Crystal record: NaZn2Ta3O10 (P4/mmm)

NaZn2Ta3O10 was built from RbCa2Nb3O10 (P4/mmm) by replacing Rb by Na, then replacing Nb by Ta, then replacing Ca by Zn.

We optimised the atoms and lattice with plane-wave PBE, keeping the symmetry. We then ran the hybrid B3LYP on the result. For comparison we relaxed it with the machine-learned potential SevenNet-l3i5+D3(BJ) and r2SCAN.

Computing times, on virtual CPUs of a shared Intel Xeon (Granite Rapids) server
Method | k-points | One run
PBE | 6×6×2 | 22 s on 1 CPU
r2SCAN | 6×6×2 | 46 s on 1 CPU
B3LYP | 4×4×1 | 68 s on 2 CPUs
SevenNet-l3i5+D3(BJ) | n/a | 1 s on 1 CPU
One run is the wall time to compute the 16-atom cell from scratch, at fixed geometry with those k-points, plus any analysis of its bands, orbitals and charges, which differs between methods.

A machine-learned potential finds that this structure, once disturbed, distorts and gains at least 212 meV per atom.

data_NaZn2Ta3O10
_symmetry_space_group_name_H-M 'P4/mmm'
_symmetry_Int_Tables_number 123
_cell_length_a 3.916
_cell_length_b 3.916
_cell_length_c 14.893
_cell_angle_alpha 90
_cell_angle_beta 90
_cell_angle_gamma 90
loop_
_atom_site_label
_atom_site_fract_x
_atom_site_fract_y
_atom_site_fract_z
O1 0 0 0.4011
O2 0 0.5 0.2538
O3 0 0.5 0
O4 0 0 0.1337
Zn1 0.5 0.5 0.1678
Na1 0.5 0.5 0.5
Ta1 0 0 0
Ta2 0 0 0.2799

Na has 8 O at 3.14 Å; Ta has 6 O at 1.80 to 2.18 Å; Zn has 4 O at 2.34 Å.

Property | PBE | B3LYP | SevenNet-l3i5+D3(BJ) | r2SCAN
Band gap (eV) | 0.17 | 1.81 | n/a | 0.74
Formation energy (eV/atom) | −2.080 | n/a | −2.115 | −2.293
Volume per atom (Å³) | 14.28 | n/a | 14.12 | 13.86
Highest TO phonon at Γ (cm⁻¹) | 882 | n/a | 904 | n/a

At 0 K, PBE finds it unstable, with imaginary vibration at the zone centre (down to 181i cm⁻¹).